Co3Pt2Ni3 (P4mm)

The starting structure is that of Ni3Fe (Pm-3m), with half of the Ni replaced by Co and Fe replaced by Pt in one ordered arrangement.

Method
We optimised the atoms and lattice with plane-wave LDA in Quantum ESPRESSO, keeping the symmetry. We then ran r2SCAN (VASP) on the result. For comparison we relaxed it with the machine-learned potential MACE-MPA-0.

Computing times, on virtual CPUs of a shared server
Method | k-points | One run
LDA (Quantum ESPRESSO) | 10×10×5 | 4.9 min on 8 CPUs
r2SCAN (VASP) | 10×10×5 | not given
MACE-MPA-0 | n/a | under 1 s on 1 CPU
One run is the wall time to compute the 8-atom cell from scratch, at fixed geometry with those k-points, plus any analysis of its bands, orbitals and charges, which differs between methods.

The density of states is a broadened average over interpolated bands, and can be 20% or more from the value at the Fermi level itself. Bulk Co3Pt2Ni3 was computed with parallel spins. At its relaxed geometry under LDA, one antiparallel start ends about 15 meV per magnetic atom higher, and no other order was tried.

Structure
data_Co3Pt2Ni3
_symmetry_space_group_name_H-M 'P4mm'
_symmetry_Int_Tables_number 99
_cell_length_a 3.563
_cell_length_b 3.563
_cell_length_c 7.141
_cell_angle_alpha 90
_cell_angle_beta 90
_cell_angle_gamma 90
loop_
_atom_site_label
_atom_site_fract_x
_atom_site_fract_y
_atom_site_fract_z
Co1 0.5 0.5 0.9955
Co2 0 0.5 0.751
Ni1 0 0.5 0.2489
Ni2 0.5 0.5 0.5043
Pt1 0 0 0.9997
Pt2 0 0 0.5007

Properties
Formation energy (eV/atom): LDA gives −0.056, MACE-MPA-0 gives −0.072
Spin moment per atom (μB): LDA gives 0.98, r2SCAN gives 1.09
Volume per atom (Å³): LDA gives 11.33, MACE-MPA-0 gives 12.29
Bulk modulus (GPa): MACE-MPA-0 gives 212
Density of states at E_F (states/eV per atom): LDA gives 1.14, r2SCAN gives 0.89

It has no band gap in LDA, and the states at the Fermi level are mainly Co d and Ni d. In VASP, LDA gives a spin moment per atom of 0.90 μB and a density of states at E_F of 1.26 states/eV per atom.

Stability
At 0 K, MACE-MPA-0 finds no imaginary vibration in a supercell of 32 atoms.